Magnetic moments of KCr2TiF11 (C2/m)

The starting structure is that of NaHf2TiF11 (Cm), with Hf replaced by Cr, and Na replaced by K.

Method
VASP relaxed the atoms and the lattice in PBE+U, with PBE PAW potentials (F, K_sv, Ti_pv, Cr_pv), a 520 eV cutoff, Gaussian smearing of 0.05 eV, U = 3.7 eV on Cr d and 4×4×4 k-points along the computed cell's own vectors. r2SCAN was run once at that geometry, with no U, from the same starting spins. Its potential for Cr has the 3p shell in the core. The spins are collinear and spin–orbit coupling is left out, so no moment has an orbital part. An atom's moment is the part within a sphere round it, so the atoms' moments needn't add up to the cell's. In a test, such moments on V to Ni lay typically 0.2 to 0.4 μB from measured ordered moments. In a test, a search of spin orders like the one below ended with antiparallel spins for three in four known antiferromagnets, and with parallel ones for seven in eight ferromagnets.

Computing times, on virtual CPUs of a shared Intel Xeon server
Method | k-points | Work | Runs | Total CPU time
PBE+U (VASP) | 4×4×4 | 1 cell of 15 atoms, relaxed | 3 | 54 min
r2SCAN (VASP) | 4×4×4 | 1 cell of 15 atoms, fixed geometry | 1 | 63 min
A total includes any relaxation, mostly from another method's geometry, and further runs for band edges, spin states, other properties or references, whose cells and meshes can differ.

A machine-learned potential finds that the relaxed structure, once disturbed, distorts and gains about 32 meV per atom or more. The PBE+U formation energy is against the pure elements, each relaxed by the same method but with no U on Cr. It includes the fitted corrections of Wang et al. (2021) that the Materials Project uses: −0.462 eV for each F and −1.999 eV for each Cr. In a test on known compounds, such values lay typically 0.05 eV per atom from measured enthalpies, and over 0.18 in one case of ten. It doesn't show whether the crystal is stable against other compounds.

Structure
The crystal is monoclinic, C2/m (No. 12), with a = 8.977 Å, b = 7.482 Å, c = 7.220 Å, β = 113.8°. These and the sites are of the conventional cell, and the computed one has 15 atoms.

Element | Site | Position | Spin moment in PBE+U (μB) | Spin moment in r2SCAN (μB)
F | 8j | 0.4804, 0.1796, 0.1692 | 0.00 | 0.01
F | 4i | 0.2067, 0, 0.3752 | 0.02 | 0.04
F | 4i | 0.7389, 0, 0.1476 | 0.01 | 0.01
F | 4h | 0, 0.1564, 1/2 | −0.03 | −0.02
F | 2a | 0, 0, 0 | 0.00 | 0.01
K | 2d | 0, 1/2, 1/2 | 0.00 | 0.00
Ti | 2b | 0, 1/2, 0 | 0.01 | 0.02
Cr | 4i | 0.0141, 0, 0.7283 | 2.91 | 2.86

Results
Net spin moment of the 15-atom cell: PBE+U gives 6.00 μB, r2SCAN gives 6.00 μB
Formation energy: PBE+U gives −3.166 eV/atom
Volume: PBE+U gives 14.79 Å³ per atom

In PBE+U the state given has parallel spins, and a gap at the computed k-points. Its spins started with sizes of 0.6 μB on Ti and 4 μB on Cr. The crystal was first relaxed from a start with parallel spins, and one other pattern of signs was then tried at that geometry. The first state is the one given. The other had antiparallel spins that cancel, and lay 3 meV per atom of Cr above it. So small a difference leaves the true order open. The relaxation kept the symmetry of the atoms and their starting spins. Any distortions of under 0.02 Å were then averaged out. The crystal started in the space group Cm and ended in C2/m.